Relaxed structures: SiGe

Hydrostatic pressure was applied to SiGe. The atoms and the lattice relaxed at each pressure.

SiGe (R3), relaxed in BLYP (VASP):
{"group": "R3", "cell": {"a": 9.941, "c": 6.073}, "sites": [["Ge", "3a", 0, 0, 0.7939], ["Ge", "9b", 0.0371, 0.2643, 0.2696], ["Si", "3a", 0, 0, 0.1917], ["Si", "9b", 0.0944, 0.6979, 0.4019]]}

SiGe (R3), relaxed in GAM (VASP):
{"group": "R3", "cell": {"a": 9.731, "c": 5.947}, "sites": [["Ge", "3a", 0, 0, 0.7947], ["Ge", "9b", 0.0392, 0.2645, 0.2689], ["Si", "3a", 0, 0, 0.1935], ["Si", "9b", 0.0922, 0.6949, 0.4017]]}

SiGe (R3), at 2.5 GPa, relaxed in r2SCAN (VASP):
{"group": "R3", "cell": {"a": 9.509, "c": 5.822}, "sites": [["Ge", "3a", 0, 0, 0.7887], ["Ge", "9b", 0.0346, 0.2639, 0.2684], ["Si", "3a", 0, 0, 0.1937], ["Si", "9b", 0.0946, 0.6953, 0.4041]]}

SiGe (R3), at 2.5 GPa, relaxed in PBEsol (Quantum ESPRESSO):
{"group": "R3", "cell": {"a": 9.45, "c": 5.789}, "sites": [["Ge", "3a", 0, 0, 0.7821], ["Ge", "9b", 0.0338, 0.2634, 0.2684], ["Si", "3a", 0, 0, 0.1933], ["Si", "9b", 0.0926, 0.6915, 0.4064]]}

SiGe (R3), at 2.5 GPa, relaxed in BLYP (VASP):
{"group": "R3", "cell": {"a": 9.803, "c": 5.992}, "sites": [["Ge", "3a", 0, 0, 0.7914], ["Ge", "9b", 0.0363, 0.2639, 0.2694], ["Si", "3a", 0, 0, 0.1921], ["Si", "9b", 0.0939, 0.6965, 0.4028]]}

SiGe (R3), at 2.5 GPa, relaxed in GAM (VASP):
{"group": "R3", "cell": {"a": 9.617, "c": 5.878}, "sites": [["Ge", "3a", 0, 0, 0.7927], ["Ge", "9b", 0.0388, 0.2646, 0.2685], ["Si", "3a", 0, 0, 0.1944], ["Si", "9b", 0.0917, 0.6933, 0.4024]]}

SiGe (R3), at 5 GPa, relaxed in r2SCAN (VASP):
{"group": "R3", "cell": {"a": 9.425, "c": 5.773}, "sites": [["Ge", "3a", 0, 0, 0.7866], ["Ge", "9b", 0.0339, 0.2636, 0.2684], ["Si", "3a", 0, 0, 0.1938], ["Si", "9b", 0.0941, 0.6942, 0.4048]]}

SiGe (R3), at 5 GPa, relaxed in PBEsol (Quantum ESPRESSO):
{"group": "R3", "cell": {"a": 9.366, "c": 5.737}, "sites": [["Ge", "3a", 0, 0, 0.7786], ["Ge", "9b", 0.0335, 0.2632, 0.2684], ["Si", "3a", 0, 0, 0.1928], ["Si", "9b", 0.092, 0.6901, 0.4078]]}

SiGe (R3), at 5 GPa, relaxed in BLYP (VASP):
{"group": "R3", "cell": {"a": 9.688, "c": 5.925}, "sites": [["Ge", "3a", 0, 0, 0.7889], ["Ge", "9b", 0.0356, 0.2636, 0.2692], ["Si", "3a", 0, 0, 0.1924], ["Si", "9b", 0.0934, 0.6953, 0.4037]]}

SiGe (R3), at 5 GPa, relaxed in GAM (VASP):
{"group": "R3", "cell": {"a": 9.517, "c": 5.817}, "sites": [["Ge", "3a", 0, 0, 0.7901], ["Ge", "9b", 0.0387, 0.2646, 0.2684], ["Si", "3a", 0, 0, 0.1946], ["Si", "9b", 0.0911, 0.6917, 0.4033]]}

SiGe (R3), at 7.5 GPa, relaxed in r2SCAN (VASP):
{"group": "R3", "cell": {"a": 9.35, "c": 5.727}, "sites": [["Ge", "3a", 0, 0, 0.7843], ["Ge", "9b", 0.0334, 0.2634, 0.2685], ["Si", "3a", 0, 0, 0.1939], ["Si", "9b", 0.0936, 0.6931, 0.4055]]}

SiGe (R3), at 7.5 GPa, relaxed in PBEsol (Quantum ESPRESSO):
{"group": "R3", "cell": {"a": 9.291, "c": 5.691}, "sites": [["Ge", "3a", 0, 0, 0.7744], ["Ge", "9b", 0.0334, 0.2631, 0.2685], ["Si", "3a", 0, 0, 0.1915], ["Si", "9b", 0.0913, 0.6886, 0.4095]]}

SiGe (R3), at 7.5 GPa, relaxed in BLYP (VASP):
{"group": "R3", "cell": {"a": 9.59, "c": 5.866}, "sites": [["Ge", "3a", 0, 0, 0.7865], ["Ge", "9b", 0.035, 0.2634, 0.2691], ["Si", "3a", 0, 0, 0.1926], ["Si", "9b", 0.0929, 0.6941, 0.4045]]}

SiGe (R3), at 7.5 GPa, relaxed in GAM (VASP):
{"group": "R3", "cell": {"a": 9.425, "c": 5.766}, "sites": [["Ge", "3a", 0, 0, 0.7875], ["Ge", "9b", 0.0385, 0.2647, 0.2685], ["Si", "3a", 0, 0, 0.1943], ["Si", "9b", 0.0903, 0.6899, 0.4043]]}
